Crystal record: Ru4Nb3C6 (R-3m)

Ru4Nb3C6 was built from Al4Zr3C6 (R3m) by replacing Zr by Nb, then replacing Al by Ru.

We optimised the atoms and lattice with plane-wave r2SCAN in VASP, keeping the symmetry. For comparison we relaxed it with PBEsol (VASP), the machine-learned potential PET-OMAD-S and SOGGA11 (VASP).

Computing times, on virtual CPUs of a shared Intel Xeon server
Method | k-points | One run
r2SCAN (VASP) | 10×10×10 | 3.1 min on 12 CPUs
PBEsol (VASP) | 10×10×10 | 4.4 min on 4 CPUs
SOGGA11 (VASP) | 10×10×10 | 2.6 min on 8 CPUs
PET-OMAD-S | n/a | under 1 s on 1 CPU
One run is the wall time to compute the 13-atom cell from scratch, at fixed geometry with those k-points, plus any analysis of its bands, orbitals and charges, which differs between methods.

The formation energy's elemental references include diamond-cubic C. SOGGA11 is a GGA of the Minnesota family, which keeps the gradient expansion to second order and was otherwise fitted to molecules. The density of states is a broadened average over interpolated bands, and can be 20% or more from the value at the Fermi level itself.

Trigonal, R-3m (No. 166, hexagonal axes), with a = 3.218 Å, c = 49.921 Å
C 6c (0, 0, 0.1928), 6c (0, 0, 0.3028), 6c (0, 0, 0.4211)
Ru 6c (0, 0, 0.2622), 6c (0, 0, 0.3545)
Nb 6c (0, 0, 0.1154), 3b (0, 0, 1/2)

Method | Formation energy (eV/atom) | Volume per atom (Å³) | Bulk modulus (GPa) | Density of states within 0.4 eV of E_F (states/eV per atom)
r2SCAN | −0.141 | 11.48 | n/a | 0.44
PBEsol | −0.077 | 11.25 | n/a | 0.47
PET-OMAD-S | −0.082 | 11.27 | 269 | n/a
SOGGA11 | −0.283 | 11.40 | n/a | 0.47

It has no band gap in r2SCAN, and the states at the Fermi level are mainly Ru d and Nb d.

At 0 K, PET-OMAD-S finds no imaginary vibration in a supercell of 52 atoms.